Relaxed structures: TaW2N3

In TaW2N3, every W atom was replaced by Ti, V or Mo. Each began in the structure of TaW2N3, and the atoms and the lattice relaxed within its symmetry.

TaW2N3 (R32), relaxed in optB88-vdW (VASP):
{"group": "R32", "cell": {"a": 5.03, "c": 8.696}, "sites": [["N", "9d", 0, 0.6665, 0], ["Ta", "3b", 0, 0, 0.5], ["W", "6c", 0, 0, 0.1669]]}

TaW2N3 (R32), relaxed in r2SCAN+SOC (our DFT code):
{"group": "R32", "cell": {"a": 5.001, "c": 8.621}, "sites": [["N", "9d", 0, 0.6665, 0], ["Ta", "3b", 0, 0, 0.5], ["W", "6c", 0, 0, 0.1672]]}

TaW2N3 (R32), relaxed in MS-B86bl (VASP):
{"group": "R32", "cell": {"a": 4.996, "c": 8.655}, "sites": [["N", "9d", 0, 0.6666, 0], ["Ta", "3b", 0, 0, 0.5], ["W", "6c", 0, 0, 0.1669]]}

TaTi2N3 (R32), relaxed in optB88-vdW (VASP):
{"group": "R32", "cell": {"a": 5.054, "c": 8.294}, "sites": [["N", "9d", 0, 0.6655, 0], ["Ta", "3b", 0, 0, 0.5], ["Ti", "6c", 0, 0, 0.164]]}

TaTi2N3 (R32), relaxed in r2SCAN+SOC (our DFT code):
{"group": "R32", "cell": {"a": 5.036, "c": 8.246}, "sites": [["N", "9d", 0, 0.6648, 0], ["Ta", "3b", 0, 0, 0.5], ["Ti", "6c", 0, 0, 0.1642]]}

TaTi2N3 (R32), relaxed in MS-B86bl (VASP):
{"group": "R32", "cell": {"a": 5.048, "c": 8.287}, "sites": [["N", "9d", 0, 0.665, 0], ["Ta", "3b", 0, 0, 0.5], ["Ti", "6c", 0, 0, 0.1649]]}

TaV2N3 (R32), relaxed in optB88-vdW (VASP):
{"group": "R32", "cell": {"a": 4.897, "c": 8.216}, "sites": [["N", "9d", 0, 0.6703, 0], ["Ta", "3b", 0, 0, 0.5], ["V", "6c", 0, 0, 0.1642]]}

TaV2N3 (R32), relaxed in r2SCAN+SOC (our DFT code):
{"group": "R32", "cell": {"a": 4.872, "c": 8.167}, "sites": [["N", "9d", 0, 0.6695, 0], ["Ta", "3b", 0, 0, 0.5], ["V", "6c", 0, 0, 0.1642]]}

TaV2N3 (R32), relaxed in MS-B86bl (VASP):
{"group": "R32", "cell": {"a": 4.884, "c": 8.193}, "sites": [["N", "9d", 0, 0.6699, 0], ["Ta", "3b", 0, 0, 0.5], ["V", "6c", 0, 0, 0.165]]}

TaMo2N3 (R32), relaxed in optB88-vdW (VASP):
{"group": "R32", "cell": {"a": 5.038, "c": 8.589}, "sites": [["Mo", "6c", 0, 0, 0.1657], ["N", "9d", 0, 0.6629, 0], ["Ta", "3b", 0, 0, 0.5]]}

TaMo2N3 (R32), relaxed in r2SCAN+SOC (our DFT code):
{"group": "R32", "cell": {"a": 5.014, "c": 8.53}, "sites": [["Mo", "6c", 0, 0, 0.1658], ["N", "9d", 0, 0.6623, 0], ["Ta", "3b", 0, 0, 0.5]]}

TaMo2N3 (R32), relaxed in MS-B86bl (VASP):
{"group": "R32", "cell": {"a": 5.015, "c": 8.545}, "sites": [["Mo", "6c", 0, 0, 0.1657], ["N", "9d", 0, 0.6628, 0], ["Ta", "3b", 0, 0, 0.5]]}

TaV2N3 (R32), held on the lattice of TaW2N3, relaxed in r2SCAN (our DFT code):
{"group": "R32", "cell": {"a": 4.999, "c": 8.626}, "sites": [["N", "9d", 0, 0.6667, 0], ["Ta", "3b", 0, 0, 0.5], ["V", "6c", 0, 0, 0.1643]]}

TaV2N3 (R32), held on the lattice of TaW2N3, relaxed in PBEsol (our DFT code):
{"group": "R32", "cell": {"a": 4.977, "c": 8.589}, "sites": [["N", "9d", 0, 0.6681, 0], ["Ta", "3b", 0, 0, 0.5], ["V", "6c", 0, 0, 0.1645]]}

TaV2N3 (R32), held on the lattice of TaW2N3, relaxed in optB88-vdW (VASP):
{"group": "R32", "cell": {"a": 5.03, "c": 8.696}, "sites": [["N", "9d", 0, 0.6672, 0], ["Ta", "3b", 0, 0, 0.5], ["V", "6c", 0, 0, 0.1643]]}

TaV2N3 (R32), held on the lattice of TaW2N3, relaxed in r2SCAN+SOC (our DFT code):
{"group": "R32", "cell": {"a": 5.001, "c": 8.621}, "sites": [["N", "9d", 0, 0.6666, 0], ["Ta", "3b", 0, 0, 0.5], ["V", "6c", 0, 0, 0.1643]]}

TaV2N3 (R32), held on the lattice of TaW2N3, relaxed in MS-B86bl (VASP):
{"group": "R32", "cell": {"a": 4.996, "c": 8.655}, "sites": [["N", "9d", 0, 0.6669, 0], ["Ta", "3b", 0, 0, 0.5], ["V", "6c", 0, 0, 0.1644]]}
